Crystal record: CsYIn2Br5Cl (P1)

CsYIn2Br5Cl was modelled from CsYIn2Cl6 (R3) by replacing 83.3% of the Cl by Br in an ordered pattern.

Structure relaxed by PBEsol in our DFT code. Relaxed separately: the hybrid HSE06 (our DFT code) and the hybrid HISS (our DFT code).

Computing times, on virtual CPUs of a shared AMD EPYC server
Method | k-points | One run
PBEsol (our DFT code) | 4×4×4 | 97 s on 1 CPU
HSE06 (our DFT code) | 2×2×2 | 73 s on 1 CPU
HISS (our DFT code) | 2×2×2 | 88 s on 1 CPU
One run is the wall time to compute the 10-atom cell from scratch, at fixed geometry with those k-points, plus any analysis of its bands, orbitals and charges, which differs between methods. Semilocal runs correct the energies, forces and stresses of HSE06 (our DFT code) and HISS (our DFT code) for a coarse k-mesh, and a single run's time leaves them out.

The formation energy's elemental references include the Br2 molecule. HISS is a doubly range-separated hybrid on PBE, with exact exchange only at middle range. The HSE06 k-mesh is coarse, which can put its gap about 0.05 eV off.

Property | PBEsol | HSE06 | HISS
Band gap (eV) | 2.81 | 4.03 | 4.24
Formation energy (eV/atom) | −1.521 | −1.621 | n/a
Volume per atom (Å³) | 38.72 | 41.84 | 41.14
Mean static permittivity | 11.3 | n/a | n/a
Bulk modulus (GPa) | 13 | 11 | n/a

In PBEsol the gap is indirect; the valence edge is mainly In s and Br p. Local-orbital LDA in the program CP2K has no result, as its relaxation didn't settle in 14 steps. r2SCAN in our DFT code has no result, as its relaxation didn't settle in 14 steps.

At 0 K, PBEsol finds no imaginary vibration at the zone centre, though HISS finds almost no stiffness against one strain.

{"space_group": "P1 (No. 1)", "abc_angstrom": [7.968, 7.982, 8.342], "angles": [61.45, 61.87, 60.97], "sites": [["Br", "1a", 0.5702, 0.2462, 0.3433], ["Br", "1a", 0.2589, 0.83, 0.3344], ["Br", "1a", 0.8301, 0.5761, 0.3411], ["Br", "1a", 0.4333, 0.647, 0.809], ["Br", "1a", 0.6365, 0.1082, 0.816], ["Cl", "1a", 0.1269, 0.4364, 0.791], ["Y", "1a", 0.4775, 0.4793, 0.5552], ["In", "1a", 0.2794, 0.2913, 0.1435], ["In", "1a", 0.8095, 0.7945, 0.5979], ["Cs", "1a", 0.0039, 0.0171, 0.9904]]}